Relaxed structures: ZnSiN2

In ZnSiN2, every Zn atom was replaced by Mg or Cd. Each began in the structure of ZnSiN2, and the atoms and the lattice relaxed within its symmetry.

MgSiN2 (P-6m2), unstable to distortion according to a learned potential, relaxed in PBE+D3(BJ):
{"group": "P-6m2", "cell": {"a": 3.219, "c": 5.747}, "sites": [["Mg", "1b", 0, 0, 0.5], ["N", "1d", "1/3", "2/3", 0.5], ["N", "1e", "2/3", "1/3", 0], ["Si", "1a", 0, 0, 0]]}

CdSiN2 (P-6m2), unstable to distortion according to a learned potential, relaxed in PBE+D3(BJ):
{"group": "P-6m2", "cell": {"a": 3.373, "c": 5.803}, "sites": [["Cd", "1b", 0, 0, 0.5], ["N", "1d", "1/3", "2/3", 0.5], ["N", "1e", "2/3", "1/3", 0], ["Si", "1a", 0, 0, 0]]}

CdSiN2 (P-6m2), held on the lattice of ZnSiN2, relaxed in PBE+D3(BJ):
{"group": "P-6m2", "cell": {"a": 3.136, "c": 5.405}, "sites": [["Cd", "1b", 0, 0, 0.5], ["N", "1d", "1/3", "2/3", 0.5], ["N", "1e", "2/3", "1/3", 0], ["Si", "1a", 0, 0, 0]]}
